Relaxed structures: Sn3Ge5S4Se4

Biaxial strain was applied to a sheet of Sn3Ge5S4Se4 in its plane. Positive strain is tensile. Only the atoms relaxed in the strained cells.

A sheet of Sn3Ge5S4Se4, relaxed in PBEsol (VASP):
16
Lattice="8.3805 0 0 0 3.9103 0 0 0 21.45" pbc="T T F"
Ge 0.492 1.955 6.664
Ge 4.682 1.955 6.702
S 2.073 0 6.825
S 6.283 0 6.832
Se 8.344 1.955 9.145
Ge 6.59 0 9.199
Se 4.355 1.955 9.197
Sn 2.395 0 9.412
Sn 6.003 1.955 12.082
Sn 1.794 1.955 12.154
S 4.167 0 12.385
S 8.354 0 12.401
Ge 3.949 0 14.763
Ge 8.111 0 14.775
Se 2.17 1.955 14.834
Se 6.342 1.955 14.8

A sheet of Sn3Ge5S4Se4, +1% biaxial strain in its plane, relaxed in PBEsol (VASP):
16
Lattice="8.4624 0 0 0 3.9498 0 0 0 21.45" pbc="T T F"
Ge 0.512 1.975 6.68
Ge 4.755 1.975 6.714
S 2.079 0 6.843
S 6.342 0 6.853
Ge 6.68 0 9.214
Se 4.393 1.975 9.199
Se 8.421 1.975 9.153
Sn 2.445 0 9.419
Sn 1.778 1.975 12.145
Sn 6.033 1.975 12.079
S 4.213 0 12.372
S 8.437 0 12.389
Ge 3.97 0 14.746
Ge 8.17 0 14.76
Se 2.204 1.975 14.815
Se 6.414 1.975 14.787

A sheet of Sn3Ge5S4Se4, +2% biaxial strain in its plane, relaxed in PBEsol (VASP):
16
Lattice="8.5461 0 0 0 3.9889 0 0 0 21.45" pbc="T T F"
Ge 0.52 1.994 6.697
Ge 4.823 1.994 6.726
S 2.073 0 6.861
S 6.396 0 6.876
Ge 6.762 0 9.231
Se 4.424 1.994 9.2
Se 8.492 1.994 9.162
Sn 2.486 0 9.426
Sn 1.772 1.994 12.136
Sn 6.075 1.994 12.072
S 4.269 0 12.358
S 8.531 0 12.381
Ge 4.001 0 14.728
Ge 8.239 0 14.748
Se 2.248 1.994 14.794
Se 6.496 1.994 14.771

A sheet of Sn3Ge5S4Se4, +3% biaxial strain in its plane, relaxed in PBEsol (VASP):
16
Lattice="8.6299 0 0 0 4.0281 0 0 0 21.45" pbc="T T F"
Ge 0.528 2.014 6.714
Ge 4.899 2.014 6.737
S 2.065 0 6.881
S 6.456 0 6.9
Se 4.455 2.014 9.201
Se 8.563 2.014 9.173
Ge 6.846 0 9.251
Sn 2.53 0 9.433
Sn 1.763 2.014 12.123
Sn 6.116 2.014 12.064
S 4.324 0 12.346
S 8.623 0 12.373
Ge 4.028 0 14.71
Ge 8.306 0 14.736
Se 2.289 2.014 14.771
Se 6.576 2.014 14.755
